Crystal record: K5AuCSe (R3m)

K5AuCSe was derived from K5AuCS (R3m; itself made from K5CuSb2 by substitution) by replacing S by Se.

The geometry is from PBE (VASP, 520 eV cutoff) under symmetry constraints. Values from the machine-learned potential SevenNet-0 follow a separate relaxation.

Computing times, on virtual CPUs of a shared server
Method | k-points | One run
PBE (VASP) | 8×8×8 | 4 min on 8 CPUs
SevenNet-0 | n/a | under 1 s on 1 CPU
One run is the wall time to compute the 8-atom cell from scratch, at fixed geometry with those k-points, plus any analysis of its bands, orbitals and charges, which differs between methods.

The density of states is a broadened average over interpolated bands, and can be 20% or more from the value at the Fermi level itself. The formation energy's elemental references include diamond-cubic C.

The crystal is trigonal, R3m (No. 160, hexagonal axes), with a = 5.435 Å, c = 38.137 Å. Its sites are C 3a (0, 0, 0.1072); Se 3a (0, 0, 0.9859); K 3a (0, 0, 0.4543), 3a (0, 0, 0.6183), 3a (0, 0, 0.3468), 3a (0, 0, 0.7502), 3a (0, 0, 0.1817); Au 3a (0, 0, 0.0556).

Formation energy (eV/atom): PBE gives −0.013, SevenNet-0 gives −0.104
Volume per atom (Å³): PBE gives 40.65, SevenNet-0 gives 41.67
Density of states at E_F (states/eV per atom): PBE gives 0.85

It has no band gap in PBE. In Quantum ESPRESSO, PBE gives a volume per atom of 39.42 Å³. Local-orbital PBE+D3(BJ) in the program CP2K disagrees on the volume per atom, giving 36.94 Å³.

At 0 K, SevenNet-0 finds almost no stiffness against one strain.